Monoclinic YLu3Sb2Te2 from first principles

YLu3Sb2Te2 was derived from Y2SbTe (R-3m) by replacing 75% of the Y by Lu in an ordered pattern.

The DFT code relaxed the cell in r2SCAN, with the DFT code's soft PAW datasets, plane waves to 500 eV, Gaussian smearing of 0.1 eV. A copy was also relaxed with the hybrid HISS, PBEsol and the machine-learned potential PET-OMAD-S.

Computing times, on virtual CPUs of a shared AMD EPYC server
Method | k-points | One run
r2SCAN | 9×9×5 | 2.5 min on 2 CPUs
PBEsol | 9×9×5 | 2.8 min on 1 CPU
r2SCAN+D3(BJ)-ATM | 9×9×5 | 97 s on 2 CPUs
HISS | 7×7×4 | 91 s on 8 CPUs
PET-OMAD-S | n/a | under 1 s on 1 CPU
One run is the wall time to compute the 8-atom cell from scratch, at fixed geometry with those k-points, plus any analysis of its bands, orbitals and charges, which differs between methods.

HISS tends to make a metal's bands too wide and its moments too large, so a GGA is often nearer to measurement. HISS is a doubly range-separated hybrid on PBE, with exact exchange only at middle range. The density of states is a broadened average over interpolated bands, and can be 20% or more from the value at the Fermi level itself. A review of the runs doubts the volume per atom from PET-OMAD-S, as this method may have relaxed the cell to another structure than the given one.

Property | Method and value
Formation energy (eV/atom) | r2SCAN gives −1.354, PBEsol gives −1.174, PET-OMAD-S gives −1.078
Volume per atom (Å³) | r2SCAN gives 28.25, HISS gives 28.21, PBEsol gives 27.18, PET-OMAD-S gives 27.77
Bulk modulus (GPa) | PBEsol gives 68, PET-OMAD-S gives 52
Density of states within 0.4 eV of E_F (states/eV per atom) | r2SCAN gives 0.38, HISS gives 0.33, PBEsol gives 0.39
Shear modulus (GPa) | PBEsol gives 37, PET-OMAD-S gives 14
Debye temperature from elasticity (K) | PBEsol gives 230, PET-OMAD-S gives 144

It has no band gap in r2SCAN, and the states at the Fermi level are mainly Lu d and Y d. It has none in HISS either.

At 0 K, r2SCAN finds no imaginary vibration at the zone centre.

The crystal is monoclinic (Cm). Its primitive cell in POSCAR format:
YLu3Sb2Te2
1.0
-2.1534 3.7298 0
2.1509 -1.2447 -7.041
-6.4548 -3.7267 -0.002
Lu Y Sb Te
3 1 2 2
Direct
0.616 0.232 0.8708
0.1206 0.2411 0.3747
0.3826 0.7651 0.1276
0.8807 0.7614 0.6268
0.0011 0.0021 0.0047
0.5027 0.0054 0.4965
0.7492 0.4985 0.2437
0.2472 0.4944 0.7552